Crystal record: Cu3V2MnO6 (C2/m)

The starting structure is that of Cu3V2NiO6 (C2), with Ni replaced by Mn.

Method
VASP relaxed the atoms and the lattice in PBE+U, with PBE PAW potentials (O, V_pv, Mn_pv, Cu), a 520 eV cutoff, Gaussian smearing of 0.05 eV, U = 3.25 eV on V d, U = 3.9 eV on Mn d and 5×5×4 k-points along the computed cell's own vectors. r2SCAN was run once at that geometry, with no U, from the same starting spins. The spins are collinear and spin–orbit coupling is left out, so no moment has an orbital part. An atom's moment is the part within a sphere round it, so the atoms' moments needn't add up to the cell's. In a test, such moments on V to Ni lay typically 0.2 to 0.4 μB from measured ordered moments. In a test, a search of spin orders like the one below ended with antiparallel spins for three in four known antiferromagnets, and with parallel ones for seven in eight ferromagnets.

Computing times, on virtual CPUs of a shared server
Method | k-points | Work | Runs | Total CPU time
PBE+U (VASP) | 5×5×4 | 1 cell of 12 atoms, relaxed | 17 | 27 h
r2SCAN (VASP) | 5×5×4 | 1 cell of 12 atoms, fixed geometry | 1 | 31 min
A total includes any relaxation, mostly from another method's geometry, and further runs for band edges, spin states, other properties or references, whose cells and meshes can differ.

In a metal, r2SCAN tends to overstate moments. The PBE+U formation energy is against the pure elements, each relaxed by the same method but with no U on V or Mn. It includes the fitted corrections of Wang et al. (2021) that the Materials Project uses: −0.687 eV for each O, −1.700 eV for each V and −1.668 eV for each Mn. In a test on known compounds, such values lay typically 0.05 eV per atom from measured enthalpies, and over 0.18 in one case of ten. It doesn't show whether the crystal is stable against other compounds.

Structure
The crystal is monoclinic (C2/m). Its 12-atom cell in fractional coordinates:
a, b, c = 5.322, 5.322, 5.994 Å; α, β, γ = 98.25°, 98.25°, 117.95°
O 0.2386 0.5719 0.1825
O 0.4281 0.7614 0.8175
O 0.8894 0.8893 0.1774
O 0.5561 0.2227 0.1774
O 0.7773 0.4439 0.8226
O 0.1107 0.1106 0.8226
V 0.499 0.501 0
V 0.1678 0.8322 0
Mn 0.8334 0.1666 0
Cu 0.3334 0.6666 0.5
Cu 0.6725 0.3275 0.5
Cu 0.9942 0.0058 0.5

Spin moments in μB, in the same order of atoms:
PBE+U: 0.01 0.01 −0.05 −0.05 −0.05 −0.05 1.89 1.89 4.13 −0.02 −0.04 −0.04
r2SCAN: 0.01 0.01 −0.02 −0.02 −0.02 −0.02 1.81 1.81 4.02 −0.01 −0.01 −0.01

Results
Property | Method and value
Net spin moment of the 12-atom cell | PBE+U gives 8.00 μB, r2SCAN gives 8.00 μB
Formation energy | PBE+U gives −1.744 eV/atom
Volume | PBE+U gives 12.00 Å³ per atom

In PBE+U the state given has parallel spins, and no gap or one of under 0.1 eV. Its spins started with sizes of 3 μB on V, 5 μB on Mn and 1 μB on Cu. The crystal was first relaxed from a start with parallel spins, and two other patterns of signs were then tried at that geometry. The first state is the one given. The nearest other had antiparallel spins that cancel, and lay 14 meV per atom of Mn or V above it. An order that wasn't tried may lie lower. The relaxation kept the symmetry of the atoms and their starting spins. Any distortions of under 0.02 Å were then averaged out. The crystal started in the space group C2 and ended in C2/m.